Relaxed structures: Cs2AgCuTe2

Superlattices of Cs2AgCuTe2 and Rb2AgCuTe2 were built with (0001) interfaces. Each has n planes of Cs and then n of Rb, and n was varied. Each stands free: its atoms and lattice relaxed, so the two kinds of layer share one in-plane lattice. The two pure crystals are given unstrained, in the same structure.

Cs2AgCuTe2 (P-6m2), relaxed in HSE06 (VASP):
{"group": "P-6m2", "cell": {"a": 4.705, "c": 11.343}, "sites": [["Ag", "1c", "1/3", "2/3", 0], ["Cs", "2g", 0, 0, 0.2514], ["Cu", "1f", "2/3", "1/3", 0.5], ["Te", "1d", "1/3", "2/3", 0.5], ["Te", "1e", "2/3", "1/3", 0]]}

Cs2AgCuTe2 (P-6m2), relaxed in vdW-DF-cx (SIESTA):
{"group": "P-6m2", "cell": {"a": 4.677, "c": 10.806}, "sites": [["Ag", "1c", "1/3", "2/3", 0], ["Cs", "2g", 0, 0, 0.2515], ["Cu", "1f", "2/3", "1/3", 0.5], ["Te", "1d", "1/3", "2/3", 0.5], ["Te", "1e", "2/3", "1/3", 0]]}

CsRbAgCuTe2 (P3m1), 1 + 1 superlattice, relaxed in PBEsol (ABINIT):
{"group": "P3m1", "cell": {"a": 4.624, "c": 10.815}, "sites": [["Ag", "1c", "2/3", "1/3", 0.0096], ["Cs", "1a", 0, 0, 0.7485], ["Cu", "1b", "1/3", "2/3", 0.4911], ["Rb", "1a", 0, 0, 0.2513], ["Te", "1b", "1/3", "2/3", 0.0083], ["Te", "1c", "2/3", "1/3", 0.4912]]}

CsRbAgCuTe2 (P3m1), 1 + 1 superlattice, relaxed in r2SCAN (VASP):
{"group": "P3m1", "cell": {"a": 4.672, "c": 10.953}, "sites": [["Ag", "1c", "2/3", "1/3", 0.011], ["Cs", "1a", 0, 0, 0.7488], ["Cu", "1b", "1/3", "2/3", 0.4894], ["Rb", "1a", 0, 0, 0.2511], ["Te", "1b", "1/3", "2/3", 0.0101], ["Te", "1c", "2/3", "1/3", 0.4895]]}

CsRbAgCuTe2 (P3m1), 1 + 1 superlattice, relaxed in vdW-DF-cx (SIESTA):
{"group": "P3m1", "cell": {"a": 4.673, "c": 10.41}, "sites": [["Ag", "1c", "2/3", "1/3", 0.0117], ["Cs", "1a", 0, 0, 0.7484], ["Cu", "1b", "1/3", "2/3", 0.4896], ["Rb", "1a", 0, 0, 0.2513], ["Te", "1b", "1/3", "2/3", 0.0092], ["Te", "1c", "2/3", "1/3", 0.4898]]}

CsRbAgCuTe2 (P-6m2), 2 + 2 superlattice, relaxed in PBEsol (ABINIT):
{"group": "P-6m2", "cell": {"a": 4.624, "c": 21.627}, "sites": [["Ag", "2i", "2/3", "1/3", 0.2407], ["Cs", "2g", 0, 0, 0.3713], ["Cu", "1c", "1/3", "2/3", 0], ["Cu", "1d", "1/3", "2/3", 0.5], ["Rb", "2g", 0, 0, 0.1199], ["Te", "1e", "2/3", "1/3", 0], ["Te", "1f", "2/3", "1/3", 0.5], ["Te", "2h", "1/3", "2/3", 0.2414]]}

CsRbAgCuTe2 (P-6m2), 2 + 2 superlattice, relaxed in r2SCAN (VASP):
{"group": "P-6m2", "cell": {"a": 4.672, "c": 21.907}, "sites": [["Ag", "2i", "2/3", "1/3", 0.2394], ["Cs", "2g", 0, 0, 0.3704], ["Cu", "1c", "1/3", "2/3", 0], ["Cu", "1d", "1/3", "2/3", 0.5], ["Rb", "2g", 0, 0, 0.1193], ["Te", "1e", "2/3", "1/3", 0], ["Te", "1f", "2/3", "1/3", 0.5], ["Te", "2h", "1/3", "2/3", 0.2398]]}

CsRbAgCuTe2 (P-6m2), 2 + 2 superlattice, relaxed in vdW-DF-cx (SIESTA):
{"group": "P-6m2", "cell": {"a": 4.673, "c": 20.841}, "sites": [["Ag", "2i", "2/3", "1/3", 0.2395], ["Cs", "2g", 0, 0, 0.3711], ["Cu", "1c", "1/3", "2/3", 0], ["Cu", "1d", "1/3", "2/3", 0.5], ["Rb", "2g", 0, 0, 0.1198], ["Te", "1e", "2/3", "1/3", 0], ["Te", "1f", "2/3", "1/3", 0.5], ["Te", "2h", "1/3", "2/3", 0.241]]}

Rb2AgCuTe2 (P-6m2), relaxed in HSE06 (VASP):
{"group": "P-6m2", "cell": {"a": 4.681, "c": 10.561}, "sites": [["Ag", "1c", "1/3", "2/3", 0], ["Cu", "1f", "2/3", "1/3", 0.5], ["Rb", "2g", 0, 0, 0.2515], ["Te", "1d", "1/3", "2/3", 0.5], ["Te", "1e", "2/3", "1/3", 0]]}

Rb2AgCuTe2 (P-6m2), relaxed in PBEsol (ABINIT):
{"group": "P-6m2", "cell": {"a": 4.616, "c": 10.452}, "sites": [["Ag", "1c", "1/3", "2/3", 0], ["Cu", "1f", "2/3", "1/3", 0.5], ["Rb", "2g", 0, 0, 0.2514], ["Te", "1d", "1/3", "2/3", 0.5], ["Te", "1e", "2/3", "1/3", 0]]}

Rb2AgCuTe2 (P-6m2), relaxed in vdW-DF-cx (SIESTA):
{"group": "P-6m2", "cell": {"a": 4.667, "c": 10.05}, "sites": [["Ag", "1c", "1/3", "2/3", 0], ["Cu", "1f", "2/3", "1/3", 0.5], ["Rb", "2g", 0, 0, 0.2515], ["Te", "1d", "1/3", "2/3", 0.5], ["Te", "1e", "2/3", "1/3", 0]]}
